Relaxed structures: CrF3

In CrF3, the spins of the Cr atoms were started parallel, alternating in sign from one plane of Cr to the next, or absent. The atoms, the lattice and the sizes of the moments relaxed in each state.

CrF3 (R-3c), spins ferromagnetic, relaxed in PBEsol (GPAW):
{"group": "R-3c", "cell": {"a": 4.903, "c": 13.24}, "sites": [["Cr", "6b", 0, 0, 0], ["F", "18e", 0, 0.3669, 0.75]]}

CrF3 (R-3c), spins ferromagnetic, relaxed in PBEsol+U (SIESTA):
{"group": "R-3c", "cell": {"a": 4.854, "c": 13.329}, "sites": [["Cr", "6b", 0, 0, 0], ["F", "18e", 0, 0.3553, 0.25]]}

CrF3 (R-3c), spins alternating (0001) planes, relaxed in PBEsol (GPAW):
{"group": "R-3c", "cell": {"a": 4.943, "c": 13.199}, "sites": [["Cr", "6b", 0, 0, 0], ["F", "18e", 0, 0.3755, 0.25]]}

CrF3 (R-3c), spins alternating (0001) planes, relaxed in PBEsol+U (SIESTA):
{"group": "R-3c", "cell": {"a": 4.884, "c": 13.304}, "sites": [["Cr", "6b", 0, 0, 0], ["F", "18e", 0, 0.3601, 0.25]]}

CrF3 (started in R-3c), spins alternating (10-10) planes, relaxed in PBEsol (GPAW):
{"group": "C2/c", "cell": {"a": 8.539, "b": 4.939, "c": 5.249, "beta": 122.99}, "sites": [["Cr", "4d", 0.25, 0.25, 0.5], ["F", "4e", 0, 0.3807, 0.25], ["F", "8f", 0.1865, 0.0612, 0.7479]]}

CrF3 (started in R-3c), spins alternating (10-10) planes, relaxed in PBEsol+U (SIESTA):
{"group": "C2/c", "cell": {"a": 8.447, "b": 4.883, "c": 5.257, "beta": 122.49}, "sites": [["Cr", "4d", 0.25, 0.25, 0.5], ["F", "4e", 0, 0.3927, 0.25], ["F", "8f", 0.1797, 0.0698, 0.7494]]}

CrF3 (R-3c), no spin, relaxed in PBEsol (GPAW):
{"group": "R-3c", "cell": {"a": 5.013, "c": 13.047}, "sites": [["Cr", "6b", 0, 0, 0], ["F", "18e", 0, 0.4003, 0.25]]}
